Relaxed structures: Sr4BiBr5

One point defect at a time was put into Sr4BiBr5: Br vacancy (site 2 of 3); Br vacancy (site 3 of 3); H interstitial. The perfect cell has 30 atoms. Its lattice was held, and the atoms relaxed.

A neutral Br vacancy (site 2 of 3) in Sr4BiBr5 (C2/m), 30-atom cell, spin-polarized, relaxed in r2SCAN:
29
Lattice="-2.7906 4.6763 8.5506 -7.0506 2.3381 -8.4227 -9.8413 -7.0144 0.1279" pbc="T T T"
Br -10.695 0.003 -7.388
Br -14.485 -2.35 -5.327
Br -8.445 -2.338 -4.134
Br -8.443 2.338 -4.136
Br -12.216 0.001 -2.897
Br -12.226 -4.685 -2.848
Sr -9.205 -4.672 -2.026
Sr -9.208 0 -2.032
Sr -9.212 4.672 -2.032
Sr -3.055 0 -1.075
Sr -12.927 -2.323 -0.998
Sr -12.929 2.324 -0.997
Br -6.202 -0.003 -0.902
Br -16.04 -2.355 -0.785
Bi -9.869 -2.33 0.142
Bi -9.872 2.33 0.139
Bi -19.647 -0.001 0.27
Br -3.645 2.336 1.033
Sr -6.778 -2.328 1.24
Sr -6.781 2.33 1.227
Sr -16.541 -0.002 1.33
Sr -10.476 -4.682 2.305
Sr -10.519 0 2.305
Sr -10.475 4.681 2.304
Br -7.485 0.005 3.117
Br -7.433 4.683 3.089
Br -11.238 -2.338 4.415
Br -5.183 2.346 5.574
Br -8.989 0.019 7.648

A neutral Br vacancy (site 2 of 3) in Sr4BiBr5 (C2/m), 30-atom cell, spin-polarized, relaxed in PBEsol:
29
Lattice="-2.7982 4.62 8.4385 -6.9188 2.31 -8.2631 -9.7169 -6.93 0.1754" pbc="T T T"
Br -10.502 -0.001 -7.259
Br -14.27 -2.319 -5.149
Br -8.324 -2.31 -4.037
Br -8.315 2.31 -4.036
Br -12.06 -4.631 -2.774
Br -12.059 0.003 -2.804
Sr -9.079 -4.617 -1.966
Sr -9.085 0.001 -1.971
Sr -9.084 4.617 -1.969
Sr -3.023 0 -1.069
Sr -12.768 -2.304 -0.945
Sr -12.772 2.304 -0.939
Br -6.132 -0.003 -0.828
Br -15.843 -2.313 -0.655
Bi -9.741 -2.303 0.185
Bi -9.743 2.303 0.183
Bi -19.399 0 0.364
Br -3.584 2.313 1
Sr -6.683 -2.302 1.275
Sr -6.684 2.303 1.263
Sr -16.335 -0.002 1.429
Sr -10.35 -4.623 2.334
Sr -10.396 0 2.331
Sr -10.348 4.623 2.334
Br -7.403 0.005 3.124
Br -7.349 4.623 3.106
Br -11.124 -2.31 4.4
Br -5.148 2.318 5.494
Br -8.925 0.005 7.618

A neutral Br vacancy (site 3 of 3) in Sr4BiBr5 (C2/m), 30-atom cell, spin-polarized, relaxed in r2SCAN:
29
Lattice="-2.7906 4.6763 8.5506 -7.0506 2.3381 -8.4227 -9.8413 -7.0144 0.1279" pbc="T T T"
Br -10.688 0.021 -7.393
Br -14.463 -2.375 -5.318
Br -8.451 -2.337 -4.152
Br -8.441 2.337 -4.146
Br -12.237 -0.022 -2.831
Sr -9.198 -4.672 -2.044
Sr -9.205 0 -2.035
Sr -9.219 4.674 -2.049
Sr -3.081 0.066 -1.111
Sr -12.909 -2.408 -0.979
Sr -12.911 2.339 -0.965
Br -6.205 0.013 -0.892
Br -16.043 -2.364 -0.795
Bi -9.836 -2.347 0.125
Bi -9.84 2.343 0.132
Br -3.652 2.34 1.118
Sr -6.76 -2.339 1.234
Br -13.483 -0.023 1.151
Sr -16.609 -0.005 1.297
Sr -6.773 2.344 1.25
Sr -10.465 -4.683 2.301
Sr -10.488 -0.003 2.287
Sr -10.484 4.687 2.291
Br -7.461 -0.006 3.116
Br -7.433 4.718 3.115
Br -11.229 -2.336 4.403
Br -5.202 2.359 5.585
Br -8.986 0.012 7.632
Bi -12.642 -2.332 8.66

A neutral Br vacancy (site 3 of 3) in Sr4BiBr5 (C2/m), 30-atom cell, spin-polarized, relaxed in PBEsol:
29
Lattice="-2.7982 4.62 8.4385 -6.9188 2.31 -8.2631 -9.7169 -6.93 0.1754" pbc="T T T"
Br -10.496 0.021 -7.263
Br -14.248 -2.349 -5.139
Br -8.331 -2.309 -4.052
Br -8.312 2.309 -4.044
Br -12.073 -0.02 -2.754
Sr -9.074 -4.615 -1.986
Sr -9.081 0 -1.973
Sr -9.096 4.618 -1.987
Sr -3.056 0.046 -1.099
Sr -12.757 -2.36 -0.919
Sr -12.756 2.311 -0.909
Br -6.14 0.012 -0.814
Br -15.852 -2.337 -0.673
Bi -9.713 -2.32 0.17
Bi -9.714 2.315 0.179
Br -3.59 2.311 1.069
Br -13.299 -0.022 1.169
Sr -6.667 -2.313 1.277
Sr -6.677 2.318 1.291
Sr -16.393 -0.005 1.386
Sr -10.338 -4.627 2.332
Sr -10.359 -0.003 2.318
Sr -10.351 4.631 2.323
Br -7.374 -0.005 3.132
Br -7.345 4.663 3.136
Br -11.121 -2.308 4.389
Br -5.169 2.328 5.502
Br -8.929 0.014 7.6
Bi -12.527 -2.303 8.592

A neutral H interstitial in Sr4BiBr5 (C2/m), 30-atom cell, relaxed in r2SCAN:
31
Lattice="-2.7906 4.6763 8.5506 -7.0506 2.3381 -8.4227 -9.8413 -7.0144 0.1279" pbc="T T T"
Bi -16.689 -4.566 -8.2
Br -10.567 0.251 -7.242
Sr -7.6 0.045 -6.111
Br -14.663 -2.234 -5.011
Br -8.809 -2.226 -4.256
Br -8.429 2.351 -4.039
Br -12.198 -4.676 -2.857
Br -12.316 0.094 -2.554
Sr -9.243 0.009 -2.018
Sr -9.148 4.647 -1.925
Sr -3.023 -0.013 -1.085
Br -6.174 0.052 -0.988
Sr -12.939 -2.37 -0.909
Br -16.029 -2.285 -0.591
Sr -13.25 2.278 -0.506
Bi -9.797 -2.381 0.196
Bi -9.873 2.291 0.28
Sr -6.573 -2.709 1.026
H -15.252 2.163 1.006
Br -3.58 2.287 1.068
Sr -6.693 2.268 1.266
Br -13.275 -0.332 1.461
Sr -16.344 0.155 1.791
Sr -10.506 -4.664 2.453
Sr -10.226 -0.057 2.564
Br -7.178 -0.234 2.926
Br -7.391 4.593 3.23
Br -11.284 -2.391 4.493
Br -5.108 2.209 5.83
Sr -11.932 0.064 6.426
Br -8.941 0.704 6.546

A neutral H interstitial in Sr4BiBr5 (C2/m), 30-atom cell, relaxed in PBEsol:
31
Lattice="-2.7982 4.62 8.4385 -6.9188 2.31 -8.2631 -9.7169 -6.93 0.1754" pbc="T T T"
Bi -16.441 -4.511 -7.997
Br -10.379 0.248 -7.091
Sr -7.458 0.044 -5.97
Br -14.423 -2.201 -4.876
Br -8.684 -2.203 -4.164
Br -8.286 2.324 -3.93
Br -12.048 -4.62 -2.777
Br -12.154 0.107 -2.461
Sr -9.125 0.005 -1.953
Sr -9.035 4.589 -1.857
Sr -2.995 -0.02 -1.076
Sr -12.792 -2.337 -0.857
Br -6.112 0.033 -0.911
Br -15.843 -2.241 -0.461
Sr -13.079 2.249 -0.423
Bi -9.687 -2.348 0.245
Bi -9.746 2.261 0.329
Sr -6.489 -2.673 1.034
Br -3.525 2.258 1.035
H -15.04 2.144 1.078
Sr -6.599 2.237 1.303
Br -13.095 -0.322 1.487
Sr -16.131 0.15 1.843
Sr -10.376 -4.607 2.479
Sr -10.096 -0.053 2.603
Br -7.091 -0.242 2.933
Br -7.295 4.54 3.236
Br -11.17 -2.363 4.486
Br -5.092 2.159 5.767
Sr -11.835 0.067 6.379
Br -8.881 0.703 6.505
